Relaxed structures from a DFT study of interstitial Cl in LiNbO3 (R3c)

They can include metastable forms and reference structures, such as a clean host or a free molecule. Learned potentials proposed many of the starting structures, and made any amorphous part.

A periodic cell (ClLi16Nb16O48, charge +5), relaxed in HSE06:
81
Lattice="-5.1376 -8.8986 0 -10.2753 0 0 -5.1376 -2.9662 -9.2559" pbc="T T T"
Nb -10.073 -5.905 -8.677
Nb -17.983 -10.356 -8.584
Nb -12.759 -10.323 -8.56
Nb -15.364 -6.117 -8.477
O -14.415 -10.536 -7.688
O -17.327 -8.844 -7.723
O -12.138 -8.78 -7.699
O -9.2 -7.201 -7.681
O -11.824 -6.027 -7.679
O -9.55 -4.386 -7.741
O -11.778 -2.763 -7.725
O -6.631 -2.738 -7.654
O -9.305 -10.595 -7.634
O -6.726 -6.095 -7.578
O -14.653 -4.477 -7.63
O -14.39 -7.3 -7.487
Li -10.147 -8.846 -7.243
Li -15.458 -8.963 -7.017
Li -12.693 -4.33 -6.967
Li -7.698 -4.363 -6.918
Nb -12.54 -7.162 -6.415
Nb -5.028 -3.207 -6.446
Nb -10.208 -2.939 -6.441
Nb -7.572 -7.338 -6.285
O -8.617 -8.818 -5.416
O -16.254 -7.713 -5.375
O -11.057 -7.545 -5.354
O -6.141 -4.213 -5.365
O -11.265 -4.143 -5.374
O -8.684 -3.309 -5.365
O -15.864 -10.341 -5.324
O -11.242 -10.156 -5.295
O -13.383 -8.971 -5.265
O -8.28 -5.978 -5.291
O -13.377 -5.913 -5.344
O -13.817 -3.144 -5.336
Li -12.767 -1.601 -4.798
Li -10.225 -5.743 -4.686
Cl -12.533 -9.969 -4.555
Li -15.318 -5.985 -4.605
Nb -9.87 -8.712 -4.051
Li -10.203 -2.965 -3.95
Nb -12.799 -4.421 -3.918
Nb -7.661 -4.42 -3.904
Nb -15.513 -8.924 -3.845
O -12.002 -9.183 -3.328
O -14.737 -7.421 -3.092
O -12.099 -2.883 -3.068
O -4.17 -1.245 -3.064
O -6.831 -9.047 -2.991
O -9.489 -7.294 -3.014
O -11.767 -5.712 -3.044
O -6.655 -5.745 -3.046
O -4.154 -4.674 -3.05
O -9.343 -4.546 -3.036
O -7.04 -2.93 -2.964
O -9.358 -1.376 -2.951
Li -5.097 -2.938 -2.449
Li -12.887 -7.288 -2.335
Li -7.617 -7.308 -2.222
Li -10.307 -2.937 -1.878
Nb -10.239 -5.919 -1.609
Nb -5.115 -5.898 -1.647
Nb -2.506 -1.438 -1.573
Nb -7.734 -1.587 -1.496
O -13.437 -8.884 -0.757
O -11.244 -7.23 -0.8
O -6.13 -7.219 -0.757
O -13.752 -6.189 -0.753
O -3.538 -2.833 -0.786
O -6.052 -1.671 -0.75
O -8.296 -8.861 -0.696
O -8.609 -6.125 -0.731
O -5.715 -4.411 -0.711
O -11.205 -1.704 -0.657
O -10.866 -4.389 -0.625
O -8.686 -2.872 -0.591
Li -15.406 -8.869 -0.197
Li -10.257 -8.848 -0.154
Li -7.59 -4.527 -0.196
Li -12.831 -4.53 -0.101

A periodic cell (ClLi16Nb16O48, charge +4, net moment 1 μB), relaxed in HSE06:
81
Lattice="-5.1376 -8.8986 0 -10.2753 0 0 -5.1376 -2.9662 -9.2559" pbc="T T T"
Nb -10.079 -5.914 -8.672
Nb -18.042 -10.301 -8.619
Nb -12.747 -10.325 -8.569
Nb -15.383 -6.059 -8.504
O -14.42 -10.548 -7.688
O -17.339 -8.86 -7.681
O -12.121 -8.81 -7.687
O -9.192 -7.195 -7.662
O -11.819 -6.065 -7.68
O -9.575 -4.379 -7.744
O -11.846 -2.8 -7.742
O -6.656 -2.753 -7.656
O -9.326 -10.562 -7.634
O -14.354 -7.26 -7.552
O -6.698 -6.146 -7.584
O -14.673 -4.428 -7.634
Li -15.425 -8.896 -7.025
Li -10.168 -8.845 -7.034
Li -12.756 -4.399 -7.002
Li -7.689 -4.43 -6.943
Nb -10.362 -2.914 -6.533
Nb -12.565 -7.189 -6.404
Nb -5.029 -3.164 -6.414
Nb -7.665 -7.439 -6.2
O -15.88 -10.37 -5.351
O -11.219 -10.197 -5.363
O -8.729 -8.757 -5.373
O -16.252 -7.733 -5.371
O -13.387 -5.895 -5.354
O -11.239 -4.171 -5.385
O -6.129 -4.208 -5.355
O -8.692 -3.325 -5.379
O -13.464 -8.961 -5.345
O -11.107 -7.558 -5.331
O -8.258 -5.939 -5.298
O -13.805 -3.13 -5.328
Cl -12.711 -10.26 -4.971
Li -15.32 -5.977 -4.666
Li -10.208 -5.821 -4.684
Li -2.605 -1.5 -4.68
Li -10.205 -2.96 -4.004
Nb -15.461 -8.898 -3.861
Nb -7.642 -4.467 -3.882
Nb -12.784 -4.43 -3.907
Nb -10.15 -8.757 -3.824
O -14.709 -7.402 -3.075
O -12.065 -2.903 -3.067
O -4.07 -1.274 -3.057
O -6.77 -9.064 -2.992
O -9.496 -7.278 -2.979
O -6.641 -5.786 -3.028
O -11.762 -5.716 -3.04
O -4.145 -4.662 -3.045
O -9.328 -4.539 -3.032
O -7.015 -2.957 -3.01
O -9.335 -1.368 -3.005
O -11.757 -9.02 -2.937
Li -5.081 -2.925 -2.463
Li -12.789 -7.384 -2.385
Li -7.626 -7.363 -2.259
Li -10.223 -2.92 -1.908
Nb -10.22 -5.909 -1.592
Nb -5.103 -5.903 -1.641
Nb -7.666 -1.477 -1.597
Nb -2.499 -1.448 -1.595
O -6.1 -7.23 -0.75
O -3.504 -2.831 -0.758
O -8.282 -8.856 -0.722
O -13.446 -8.845 -0.74
O -11.22 -7.18 -0.72
O -13.725 -6.139 -0.743
O -8.584 -6.103 -0.716
O -10.849 -4.366 -0.652
O -5.709 -4.418 -0.714
O -8.661 -2.764 -0.66
O -11.19 -1.698 -0.663
O -6.031 -1.708 -0.741
Li -15.388 -8.902 -0.177
Li -10.247 -8.873 -0.237
Li -7.626 -4.427 -0.173
Li -12.778 -4.474 -0.035

A periodic cell (ClLi16Nb16O48, charge +3), relaxed in HSE06:
81
Lattice="-5.1376 -8.8986 0 -10.2753 0 0 -5.1376 -2.9662 -9.2559" pbc="T T T"
Nb -10.098 -5.948 -8.693
Nb -12.838 -10.422 -8.569
Nb -15.442 -6.102 -8.628
Nb -18.018 -10.427 -8.505
O -11.886 -6.051 -7.778
O -14.447 -10.645 -7.662
O -17.347 -8.906 -7.674
O -12.168 -8.862 -7.716
O -14.391 -7.31 -7.669
O -9.244 -7.253 -7.679
O -14.721 -4.496 -7.665
O -9.632 -4.443 -7.741
O -11.836 -2.833 -7.664
O -6.679 -2.829 -7.684
O -9.362 -10.625 -7.596
O -6.729 -6.207 -7.644
Li -15.443 -8.966 -7.023
Li -10.204 -8.914 -7.019
Li -12.778 -4.402 -7.033
Li -7.739 -4.524 -6.939
Nb -12.623 -7.229 -6.57
Nb -5.07 -3.241 -6.438
Nb -10.307 -3.053 -6.276
Nb -7.674 -7.501 -6.213
O -11.143 -10.197 -5.387
O -8.76 -8.809 -5.375
O -16.275 -7.76 -5.379
O -11.205 -7.574 -5.369
O -13.471 -6.07 -5.36
O -11.377 -4.33 -5.411
O -6.172 -4.26 -5.37
O -8.76 -3.521 -5.384
O -15.909 -10.387 -5.337
Cl -12.732 -10.267 -5.3
O -13.487 -8.856 -5.305
O -8.279 -6.035 -5.305
O -13.838 -3.227 -5.343
Li -15.403 -6.022 -4.669
Li -10.227 -5.88 -4.703
Li -12.893 -1.559 -4.702
Li -12.787 -7.421 -4.003
Nb -15.472 -8.985 -3.867
Nb -10.206 -8.845 -3.862
Nb -12.84 -4.47 -3.923
Nb -7.709 -4.503 -3.888
O -14.657 -7.466 -3.098
O -11.883 -5.861 -3.056
O -6.669 -5.837 -3.062
O -4.202 -4.733 -3.072
O -12.205 -2.969 -3.05
O -4.144 -1.335 -3.06
O -6.808 -9.129 -3.008
O -11.869 -8.984 -3
O -9.557 -7.364 -3
O -9.355 -4.713 -3.021
O -7.073 -3.008 -3.003
O -9.321 -1.337 -2.967
Li -5.146 -3.014 -2.453
Li -10.248 -3.018 -2.393
Li -7.659 -7.399 -2.301
Li -12.843 -7.474 -1.914
Nb -10.267 -5.999 -1.616
Nb -5.132 -5.976 -1.642
Nb -7.687 -1.526 -1.625
Nb -2.54 -1.491 -1.614
O -6.15 -7.294 -0.78
O -3.528 -2.89 -0.771
O -6.036 -1.742 -0.793
O -13.447 -8.907 -0.685
O -8.34 -8.912 -0.715
O -11.273 -7.253 -0.697
O -13.785 -6.232 -0.702
O -8.65 -6.186 -0.717
O -5.739 -4.473 -0.746
O -10.921 -4.433 -0.73
O -8.694 -2.814 -0.723
O -11.224 -1.734 -0.704
Li -7.67 -4.486 -0.31
Li -15.409 -8.933 -0.183
Li -5.168 -0.03 -0.053
Li -12.837 -4.577 -0.034

A periodic cell (ClLi16Nb16O48, charge +2, net moment 1 μB), relaxed in HSE06:
81
Lattice="-5.1376 -8.8986 0 -10.2753 0 0 -5.1376 -2.9662 -9.2559" pbc="T T T"
Nb -10.095 -5.953 -8.673
Nb -12.84 -10.441 -8.559
Nb -15.415 -5.984 -8.595
Nb -17.984 -10.4 -8.526
O -11.885 -6.025 -7.759
O -9.315 -10.653 -7.671
O -14.477 -10.631 -7.704
O -17.333 -8.886 -7.664
O -12.188 -8.855 -7.739
O -14.39 -7.299 -7.694
O -9.276 -7.266 -7.658
O -6.743 -6.201 -7.686
O -14.758 -4.464 -7.703
O -9.62 -4.445 -7.73
O -11.815 -2.836 -7.652
O -6.682 -2.817 -7.65
Li -15.43 -8.915 -7.024
Li -7.699 -4.493 -6.959
Li -12.861 -4.374 -7.034
Li -10.224 -8.987 -6.942
Nb -12.668 -7.231 -6.608
Nb -5.103 -3.084 -6.268
Nb -10.345 -3.041 -6.28
Nb -7.673 -7.46 -6.221
O -10.65 -10.412 -5.355
O -16.296 -7.711 -5.353
O -11.28 -7.711 -5.392
O -13.454 -6.063 -5.353
O -11.258 -4.36 -5.375
O -8.645 -3.392 -5.442
O -13.712 -3.326 -5.397
O -15.969 -10.403 -5.321
Cl -13.05 -10.19 -5.32
O -13.789 -8.767 -5.326
O -8.676 -8.743 -5.335
O -8.3 -5.956 -5.349
O -6.112 -4.331 -5.345
Li -15.39 -6.004 -4.68
Li -10.214 -5.993 -4.665
Li -12.897 -1.569 -4.707
Li -12.811 -7.447 -4.032
Nb -10.256 -8.958 -3.908
Nb -12.839 -4.482 -3.921
Nb -7.684 -4.496 -3.912
Nb -15.509 -8.951 -3.843
O -14.682 -7.442 -3.069
O -9.619 -7.409 -3.077
O -11.885 -5.891 -3.077
O -9.336 -4.719 -3.061
O -4.188 -4.719 -3.057
O -12.198 -2.976 -3.053
O -6.856 -9.113 -3.002
O -11.909 -9.009 -3.016
O -6.675 -5.82 -3.038
O -7.076 -2.994 -3.018
O -4.141 -1.362 -3.006
O -9.377 -1.302 -2.931
Li -10.249 -3.038 -2.352
Li -5.155 -3.022 -2.414
Li -7.731 -7.398 -2.337
Li -12.83 -7.478 -1.933
Nb -10.267 -5.995 -1.643
Nb -5.131 -5.987 -1.619
Nb -7.685 -1.521 -1.641
Nb -2.548 -1.502 -1.617
O -6.125 -7.304 -0.752
O -8.631 -6.223 -0.77
O -10.877 -4.449 -0.766
O -6.038 -1.746 -0.787
O -13.424 -8.905 -0.694
O -8.33 -8.928 -0.698
O -11.265 -7.27 -0.711
O -13.764 -6.209 -0.706
O -5.748 -4.469 -0.742
O -3.522 -2.894 -0.748
O -8.685 -2.821 -0.746
O -11.215 -1.738 -0.724
Li -7.703 -4.513 -0.333
Li -10.225 -0.043 -0.051
Li -5.151 -0.03 -0.055
Li -12.769 -4.549 -0.044

A periodic cell (ClLi16Nb16O48, charge +1), relaxed in HSE06:
81
Lattice="-5.1376 -8.8986 0 -10.2753 0 0 -5.1376 -2.9662 -9.2559" pbc="T T T"
Nb -10.092 -5.943 -8.658
Nb -12.833 -10.448 -8.577
Nb -15.412 -5.964 -8.585
Nb -17.951 -10.43 -8.512
O -14.518 -10.665 -7.807
O -11.883 -6.054 -7.76
O -9.309 -10.664 -7.681
O -17.311 -8.894 -7.685
O -12.206 -8.87 -7.733
O -14.383 -7.29 -7.703
O -9.269 -7.278 -7.668
O -6.741 -6.204 -7.686
O -14.748 -4.463 -7.705
O -9.612 -4.453 -7.729
O -6.688 -2.828 -7.659
O -11.784 -2.824 -7.626
Li -15.428 -8.844 -7.03
Li -7.694 -4.525 -6.952
Li -12.807 -4.358 -6.986
Li -10.217 -8.999 -6.937
Nb -12.674 -7.248 -6.582
Nb -5.112 -3.053 -6.259
Nb -7.674 -7.487 -6.218
Nb -10.24 -2.953 -6.227
O -8.618 -3.58 -5.453
O -10.643 -10.401 -5.375
Cl -13.328 -10.226 -5.379
O -16.299 -7.692 -5.353
O -11.261 -7.706 -5.398
O -13.423 -6.024 -5.365
O -11.224 -4.288 -5.382
O -13.713 -3.318 -5.395
O -16.094 -10.386 -5.3
O -8.675 -8.777 -5.34
O -13.827 -8.642 -5.335
O -8.296 -6.04 -5.297
O -6.091 -4.337 -5.338
Li -15.39 -5.999 -4.677
Li -10.206 -5.964 -4.665
Li -12.891 -1.563 -4.738
Li -12.823 -7.467 -4.017
Nb -15.49 -8.952 -3.85
Nb -10.278 -8.974 -3.924
Nb -12.822 -4.463 -3.942
Nb -7.677 -4.488 -3.925
O -14.678 -7.434 -3.069
O -9.632 -7.429 -3.083
O -11.867 -5.881 -3.1
O -6.65 -5.826 -3.051
O -9.324 -4.725 -3.052
O -4.158 -4.716 -3.057
O -6.848 -9.089 -3.002
O -11.933 -9.026 -3.034
O -12.186 -2.964 -3.047
O -7.078 -2.992 -3.002
O -4.146 -1.37 -3.018
O -9.418 -1.292 -2.867
Li -7.737 -7.393 -2.366
Li -5.153 -3.033 -2.387
Li -10.25 -3.045 -2.305
Li -12.833 -7.476 -1.911
Nb -10.266 -5.991 -1.653
Nb -5.129 -5.983 -1.624
Nb -7.68 -1.529 -1.64
Nb -2.546 -1.5 -1.639
O -8.628 -6.218 -0.782
O -10.878 -4.454 -0.773
O -5.747 -4.467 -0.754
O -3.533 -2.888 -0.758
O -6.038 -1.737 -0.78
O -13.411 -8.906 -0.687
O -8.324 -8.926 -0.72
O -11.273 -7.27 -0.728
O -6.127 -7.303 -0.746
O -13.768 -6.216 -0.711
O -8.682 -2.827 -0.74
O -11.222 -1.745 -0.722
Li -7.7 -4.507 -0.308
Li -12.771 -4.563 -0.029
Li -10.212 -0.035 -0.039
Li -5.132 -0.015 -0.016

A periodic cell (ClLi16Nb16O48, net moment 1 μB), relaxed in HSE06:
81
Lattice="-5.1376 -8.8986 0 -10.2753 0 0 -5.1376 -2.9662 -9.2559" pbc="T T T"
Li -5.185 -2.975 -9.229
Nb -15.469 -5.965 -8.558
Nb -17.985 -10.389 -8.508
Nb -12.884 -10.38 -8.549
Nb -10.313 -5.918 -8.526
O -14.536 -10.586 -7.671
O -12.24 -8.867 -7.673
O -14.451 -7.259 -7.658
O -6.818 -6.175 -7.673
O -14.833 -4.464 -7.683
O -9.642 -4.414 -7.666
O -11.837 -2.832 -7.675
O -6.732 -2.77 -7.685
O -9.362 -10.695 -7.604
O -17.354 -8.909 -7.599
O -9.332 -7.218 -7.626
O -11.954 -6.133 -7.648
Li -10.275 -8.927 -7.049
Li -12.882 -4.419 -7.022
Li -7.693 -4.444 -6.96
Li -15.451 -8.881 -6.943
Nb -7.761 -7.407 -6.254
Nb -10.259 -2.916 -6.253
Nb -12.871 -7.426 -6.246
Nb -5.131 -2.97 -6.235
O -6.244 -4.316 -5.488
O -13.705 -3.227 -5.471
O -8.742 -8.739 -5.379
O -11.231 -7.668 -5.379
O -16.381 -7.632 -5.357
O -11.226 -4.312 -5.38
O -8.667 -3.145 -5.351
O -10.915 -10.4 -5.307
O -16.07 -10.343 -5.342
O -13.877 -8.716 -5.34
O -13.491 -5.928 -5.3
O -8.377 -5.909 -5.338
Li -15.479 -5.973 -4.933
Li -10.26 -5.968 -4.775
Li -7.735 -10.387 -4.693
Li -7.712 -1.484 -4.606
Nb -12.672 -4.446 -4.002
Nb -10.286 -8.869 -3.933
Nb -15.461 -8.849 -3.919
Nb -7.72 -4.44 -3.899
O -11.521 -5.852 -3.284
Cl -4.706 -4.136 -3.346
O -12.192 -2.897 -3.114
O -11.916 -9.1 -3.032
O -6.804 -9.093 -3.032
O -9.58 -7.432 -3.01
O -14.843 -7.338 -3.007
O -6.824 -5.769 -2.99
O -9.322 -4.599 -2.996
O -7.164 -2.871 -3.027
O -9.325 -1.26 -3.021
O -4.127 -1.269 -3.046
Li -12.8 -7.329 -2.542
Li -7.723 -7.407 -2.322
O -13.395 -5.195 -2.312
Li -10.276 -2.944 -2.319
Li -5.3 -2.49 -2.103
Nb -10.301 -5.926 -1.664
Nb -7.814 -1.442 -1.592
Nb -2.607 -1.45 -1.617
Nb -5.177 -5.972 -1.512
O -11.426 -7.172 -0.767
O -10.952 -4.412 -0.778
O -3.658 -2.752 -0.761
O -8.392 -8.868 -0.709
O -13.565 -8.847 -0.699
O -6.226 -7.289 -0.743
O -8.695 -6.165 -0.721
O -5.83 -4.427 -0.682
O -8.767 -2.794 -0.731
O -11.263 -1.712 -0.729
O -6.166 -1.652 -0.679
Li -12.939 -4.478 -0.403
O -3.803 -6.203 -0.305
Li -7.759 -4.447 -0.061
Li -10.346 -8.884 -0.018

A periodic cell (ClLi16Nb16O48, charge -1), relaxed in HSE06:
81
Lattice="-5.1376 -8.8986 0 -10.2753 0 0 -5.1376 -2.9662 -9.2559" pbc="T T T"
Li -10.341 -11.807 -9.252
Li -15.472 -11.802 -9.242
Nb -12.831 -10.369 -8.592
Nb -15.467 -5.959 -8.552
Nb -18.013 -10.362 -8.524
Nb -10.323 -5.914 -8.522
O -14.49 -10.596 -7.689
O -12.224 -8.843 -7.687
O -14.452 -7.271 -7.657
O -6.821 -6.18 -7.678
O -9.641 -4.409 -7.662
O -11.834 -2.802 -7.687
O -6.699 -2.754 -7.709
O -9.336 -10.755 -7.553
O -17.353 -8.896 -7.603
O -9.352 -7.193 -7.592
O -11.96 -6.112 -7.632
O -14.817 -4.494 -7.648
Li -10.256 -8.955 -7.108
Li -15.44 -8.92 -6.981
Li -12.855 -4.381 -6.96
Li -7.686 -4.413 -6.993
Nb -12.87 -7.441 -6.251
Nb -10.285 -2.936 -6.252
Nb -7.767 -7.408 -6.246
Nb -5.116 -2.994 -6.201
O -6.302 -4.34 -5.559
O -16.084 -10.335 -5.359
O -8.738 -8.758 -5.379
O -13.872 -8.736 -5.352
O -11.229 -7.685 -5.388
O -16.389 -7.627 -5.36
O -11.275 -4.274 -5.375
O -13.699 -3.261 -5.433
O -10.921 -10.421 -5.291
O -13.496 -5.962 -5.262
O -8.397 -5.929 -5.316
O -8.68 -3.14 -5.345
Li -15.493 -5.969 -4.958
Li -10.294 -5.933 -4.864
Li -12.868 -1.534 -4.693
Li -7.716 -1.489 -4.62
Nb -15.472 -8.866 -3.934
Nb -10.275 -8.873 -3.925
Nb -12.734 -4.545 -3.878
Nb -7.719 -4.424 -3.908
O -11.44 -5.853 -3.351
Cl -4.783 -4.085 -3.405
O -11.916 -9.076 -3.033
O -6.818 -9.133 -3.047
O -9.553 -7.46 -2.988
O -14.892 -7.358 -3.037
O -6.813 -5.742 -2.987
O -9.301 -4.583 -2.985
O -12.217 -2.971 -3.049
O -7.186 -2.845 -3.023
O -9.334 -1.263 -3.018
O -4.141 -1.283 -3.028
Li -12.808 -7.27 -2.535
Li -7.665 -7.394 -2.307
Li -10.271 -2.952 -2.312
O -13.419 -5.426 -2.21
Li -5.314 -2.512 -2.071
Nb -10.296 -5.927 -1.676
Nb -5.079 -5.862 -1.584
Nb -2.603 -1.463 -1.615
Nb -7.812 -1.419 -1.595
O -11.422 -7.159 -0.764
O -6.201 -7.227 -0.774
O -10.926 -4.407 -0.788
O -8.373 -8.871 -0.717
O -13.58 -8.811 -0.716
O -8.698 -6.151 -0.737
O -5.817 -4.362 -0.705
O -8.756 -2.77 -0.721
O -3.649 -2.757 -0.742
O -11.255 -1.705 -0.719
O -6.171 -1.616 -0.67
Li -12.923 -4.542 -0.477
O -3.888 -6.165 -0.16
Li -7.75 -4.447 -0.089

A periodic cell (ClLi16Nb16O48, charge +5), relaxed in DD-RSH-CAM:
81
Lattice="-5.1376 -8.8986 0 -10.2753 0 0 -5.1376 -2.9662 -9.2559" pbc="T T T"
Nb -10.073 -5.905 -8.678
Nb -17.981 -10.364 -8.581
Nb -12.762 -10.32 -8.557
Nb -15.353 -6.121 -8.478
O -14.405 -10.553 -7.676
O -17.347 -8.853 -7.725
O -12.153 -8.78 -7.701
O -9.19 -7.183 -7.685
O -11.812 -6.044 -7.675
O -9.578 -4.385 -7.745
O -11.778 -2.749 -7.72
O -6.626 -2.712 -7.651
O -9.295 -10.611 -7.635
O -6.704 -6.117 -7.574
O -14.674 -4.48 -7.622
O -14.382 -7.285 -7.489
Li -10.14 -8.849 -7.28
Li -15.456 -8.969 -7.02
Li -12.683 -4.329 -6.967
Li -7.704 -4.361 -6.919
Nb -12.528 -7.165 -6.411
Nb -5.034 -3.206 -6.45
Nb -10.201 -2.942 -6.434
Nb -7.558 -7.336 -6.291
O -8.609 -8.8 -5.404
O -16.26 -7.737 -5.377
O -11.055 -7.538 -5.354
O -6.162 -4.178 -5.369
O -11.283 -4.122 -5.371
O -8.715 -3.354 -5.37
O -15.842 -10.352 -5.315
O -11.231 -10.133 -5.285
O -13.358 -8.97 -5.253
O -8.248 -5.992 -5.289
O -13.353 -5.919 -5.347
O -13.838 -3.154 -5.337
Li -12.774 -1.617 -4.805
Li -10.219 -5.728 -4.694
Cl -12.51 -9.952 -4.556
Li -15.305 -5.997 -4.593
Nb -9.86 -8.699 -4.056
Li -10.204 -2.968 -3.952
Nb -12.8 -4.421 -3.921
Nb -7.659 -4.422 -3.904
Nb -15.515 -8.931 -3.842
O -11.997 -9.208 -3.34
O -14.761 -7.426 -3.088
O -4.144 -4.695 -3.052
O -12.125 -2.883 -3.074
O -4.166 -1.213 -3.063
O -6.819 -9.063 -2.985
O -9.503 -7.29 -3.012
O -11.764 -5.684 -3.035
O -6.651 -5.726 -3.042
O -9.333 -4.557 -3.042
O -7.061 -2.944 -2.955
O -9.358 -1.364 -2.949
Li -5.1 -2.927 -2.461
Li -12.911 -7.252 -2.309
Li -7.616 -7.302 -2.217
Li -10.325 -2.945 -1.877
Nb -10.237 -5.92 -1.612
Nb -5.117 -5.896 -1.645
Nb -2.508 -1.436 -1.572
Nb -7.744 -1.593 -1.497
O -13.417 -8.89 -0.758
O -11.252 -7.207 -0.799
O -6.142 -7.198 -0.756
O -13.765 -6.203 -0.756
O -3.549 -2.811 -0.783
O -6.071 -1.693 -0.753
O -8.276 -8.862 -0.691
O -8.619 -6.134 -0.728
O -5.696 -4.417 -0.704
O -11.217 -1.718 -0.667
O -10.845 -4.393 -0.623
O -8.698 -2.859 -0.589
Li -15.411 -8.864 -0.219
Li -10.261 -8.852 -0.166
Li -7.584 -4.534 -0.201
Li -12.831 -4.541 -0.109

A periodic cell (ClLi16Nb16O48, charge +4, net moment 1 μB), relaxed in DD-RSH-CAM:
81
Lattice="-5.1376 -8.8986 0 -10.2753 0 0 -5.1376 -2.9662 -9.2559" pbc="T T T"
Nb -10.084 -5.905 -8.663
Nb -18.071 -10.269 -8.639
Nb -12.757 -10.329 -8.556
Nb -15.374 -6.058 -8.503
O -14.419 -10.588 -7.68
O -17.346 -8.875 -7.675
O -12.149 -8.823 -7.664
O -9.182 -7.176 -7.665
O -11.817 -6.097 -7.692
O -9.614 -4.377 -7.739
O -11.897 -2.804 -7.735
O -6.65 -2.738 -7.656
O -9.322 -10.563 -7.638
O -14.349 -7.237 -7.554
O -6.686 -6.171 -7.593
O -14.717 -4.418 -7.615
Li -15.401 -8.872 -7.015
Li -10.159 -8.836 -7.024
Li -12.806 -4.44 -7.027
Li -7.698 -4.453 -6.949
Nb -10.457 -2.901 -6.58
Nb -12.556 -7.189 -6.386
Nb -5.034 -3.139 -6.41
Nb -7.653 -7.44 -6.189
O -15.828 -10.389 -5.357
O -11.137 -10.133 -5.363
O -8.722 -8.732 -5.366
O -16.255 -7.757 -5.366
O -13.364 -5.87 -5.37
O -11.214 -4.16 -5.382
O -8.744 -3.449 -5.39
O -13.438 -8.862 -5.299
O -11.095 -7.523 -5.333
O -8.215 -5.94 -5.289
O -6.155 -4.141 -5.333
O -13.814 -3.137 -5.337
Cl -12.688 -10.235 -5.181
Li -15.283 -6.011 -4.66
Li -10.18 -5.822 -4.669
Li -2.657 -1.495 -4.656
Li -10.217 -2.968 -4.004
Nb -15.435 -8.914 -3.851
Nb -12.791 -4.434 -3.908
Nb -10.177 -8.762 -3.827
Nb -7.593 -4.488 -3.835
O -14.719 -7.415 -3.068
O -12.095 -2.902 -3.081
O -4.069 -1.247 -3.064
O -6.746 -9.085 -2.991
O -9.533 -7.281 -2.969
O -6.619 -5.813 -3.003
O -11.76 -5.687 -3.028
O -4.136 -4.687 -3.049
O -9.294 -4.563 -3.049
O -7.022 -2.992 -2.961
O -9.339 -1.376 -2.989
O -11.761 -9.043 -2.942
Li -5.079 -2.913 -2.459
Li -12.779 -7.401 -2.401
Li -7.641 -7.39 -2.247
Li -10.21 -2.906 -1.891
Nb -10.213 -5.919 -1.592
Nb -5.117 -5.911 -1.63
Nb -7.665 -1.467 -1.597
Nb -2.497 -1.44 -1.604
O -3.535 -2.801 -0.762
O -8.263 -8.855 -0.729
O -13.43 -8.839 -0.743
O -11.22 -7.164 -0.716
O -6.095 -7.219 -0.729
O -13.721 -6.139 -0.737
O -8.59 -6.117 -0.708
O -10.815 -4.357 -0.658
O -5.692 -4.436 -0.712
O -8.674 -2.733 -0.653
O -11.208 -1.711 -0.673
O -6.05 -1.716 -0.735
Li -10.245 -8.874 -0.302
Li -15.392 -8.924 -0.196
Li -7.625 -4.417 -0.161
Li -12.764 -4.439 -0.032

A periodic cell (ClLi16Nb16O48, charge +3), relaxed in DD-RSH-CAM:
81
Lattice="-5.1376 -8.8986 0 -10.2753 0 0 -5.1376 -2.9662 -9.2559" pbc="T T T"
Nb -10.099 -5.946 -8.69
Nb -12.837 -10.42 -8.57
Nb -15.442 -6.111 -8.623
Nb -18.017 -10.43 -8.508
O -11.873 -6.071 -7.764
O -14.432 -10.659 -7.667
O -17.371 -8.912 -7.676
O -12.187 -8.864 -7.709
O -14.387 -7.293 -7.665
O -9.24 -7.235 -7.68
O -14.738 -4.5 -7.657
O -9.652 -4.444 -7.743
O -11.829 -2.813 -7.662
O -6.666 -2.803 -7.689
O -9.345 -10.642 -7.593
O -6.714 -6.226 -7.641
Li -15.456 -8.973 -7.035
Li -10.195 -8.92 -7.029
Li -12.764 -4.394 -7.046
Li -7.745 -4.524 -6.935
Nb -12.618 -7.232 -6.564
Nb -5.073 -3.243 -6.449
Nb -10.298 -3.054 -6.274
Nb -7.676 -7.504 -6.213
O -11.154 -10.173 -5.383
O -8.77 -8.793 -5.374
O -16.294 -7.789 -5.376
O -11.208 -7.564 -5.366
O -13.456 -6.085 -5.355
O -11.392 -4.302 -5.415
O -6.187 -4.23 -5.378
O -8.771 -3.541 -5.388
O -15.874 -10.392 -5.336
Cl -12.721 -10.253 -5.294
O -13.458 -8.861 -5.293
O -8.252 -6.042 -5.302
O -13.86 -3.242 -5.345
Li -15.402 -6.039 -4.667
Li -10.221 -5.864 -4.712
Li -2.645 -1.564 -4.703
Li -12.781 -7.415 -3.999
Nb -15.472 -8.998 -3.863
Nb -10.206 -8.835 -3.855
Nb -12.843 -4.471 -3.927
Nb -7.706 -4.498 -3.893
O -14.678 -7.476 -3.11
O -11.875 -5.839 -3.062
O -6.663 -5.815 -3.062
O -4.191 -4.749 -3.073
O -12.233 -2.973 -3.052
O -4.143 -1.309 -3.056
O -6.795 -9.148 -2.999
O -11.859 -8.986 -2.999
O -9.571 -7.361 -2.993
O -9.336 -4.725 -3.019
O -7.091 -3.015 -2.993
O -9.32 -1.328 -2.956
Li -5.152 -3.012 -2.459
Li -10.247 -3.022 -2.397
Li -7.655 -7.391 -2.305
Li -12.844 -7.48 -1.907
Nb -10.264 -5.999 -1.619
Nb -5.129 -5.973 -1.645
Nb -7.693 -1.531 -1.622
Nb -2.54 -1.493 -1.609
O -6.157 -7.273 -0.786
O -3.543 -2.868 -0.763
O -6.053 -1.757 -0.788
O -13.43 -8.909 -0.685
O -8.317 -8.915 -0.712
O -11.281 -7.234 -0.703
O -13.796 -6.252 -0.709
O -8.661 -6.196 -0.715
O -5.721 -4.478 -0.744
O -10.897 -4.436 -0.723
O -8.697 -2.8 -0.715
O -11.236 -1.751 -0.704
Li -7.665 -4.487 -0.324
Li -15.413 -8.932 -0.206
Li -5.17 -0.028 -0.056
Li -12.839 -4.585 -0.041
